Computed properties of CrFePt2Pd2Cu2 (C222)

CrFePt2Pd2Cu2 was derived from FePtPdCu (I-4m2) by replacing 50% of the Fe by Cr in an ordered pattern.

Method
r2SCAN: meta-GGA DFT, gave the structure
HSE06: hybrid DFT, relaxed for itself
PBEsol: plane-wave DFT, relaxed for itself

Computing times, on virtual CPUs of a shared Intel Xeon server
Method | k-points | One run
r2SCAN | 9×9×7 | 2.7 min on 4 CPUs
PBEsol | 9×9×7 | 3.6 min on 2 CPUs
r2SCAN+rVV10 | 9×9×7 | 2.7 min on 2 CPUs
HSE06 | 7×7×6 | 2.5 min on 12 CPUs
PBEsol+DMFT (w2dynamics) | 8×8×6 | not given
One run is the wall time to compute the 8-atom cell from scratch, at fixed geometry with those k-points, plus any analysis of its bands, orbitals and charges, which differs between methods. DMFT's k-points and times are for primitive cells, which can have fewer atoms, and one run covers its bands and all the iterations of its loop.

r2SCAN tends to overstate a metal's moments. HSE06 tends to make a metal's bands too wide and its moments too large, so a GGA is often nearer to measurement. Bulk CrFePt2Pd2Cu2 was computed with parallel spins. At its relaxed geometry under PBEsol, the lower of two antiparallel starts ends about 40 meV per magnetic atom lower, so the moment, gap and stability given are not the ground state's.

Structure
The crystal is orthorhombic (C222). Its primitive cell in extended XYZ format, in Å:
8
Lattice="-1.9776 1.9776 -3.5373 1.9776 -1.9776 -3.5373 -3.9357 -3.9357 0" pbc="T T T"
Cr 0 0 0
Fe -1.968 -1.968 -3.537
Cu 0 0 -3.537
Cu -1.968 -1.968 0
Pd -3.937 -1.96 -1.769
Pd 0.001 -1.976 -1.769
Pt -1.96 -3.937 -1.769
Pt -1.976 0.001 -1.769

Stability
At 0 K, r2SCAN finds no imaginary vibration at the zone centre. Its r2SCAN energy of mixing from FePtPdCu and CrPtPdCu in the I-4m2 structure is +10 meV/atom.

Properties
Property | r2SCAN | HSE06 | PBEsol
Formation energy (eV/atom) | −0.230 | −0.345 | −0.129
Spin moment per atom (μB) | 0.92 | 1.00 | 0.79
Volume per atom (Å³) | 13.77 | 14.03 | 13.33
Bulk modulus (GPa) | n/a | n/a | 206

It has no band gap in r2SCAN. It has none in HSE06 either. Dynamical mean-field theory (PBEsol+DMFT in w2dynamics; U = 4.5 eV and J = 0.7 eV on Cr d; U = 6.6 eV and J = 0.82 eV on Fe d; U = 5.1 eV and J = 0.7 eV on Pd d) describes the paramagnet at 600 K. Such results depend on U and J. The paramagnet is a bad metal, in which d electrons of Cr and Fe scatter too strongly to form quasiparticles, so it has no mass enhancement. It has unscreened d moments of up to 3.7 μB.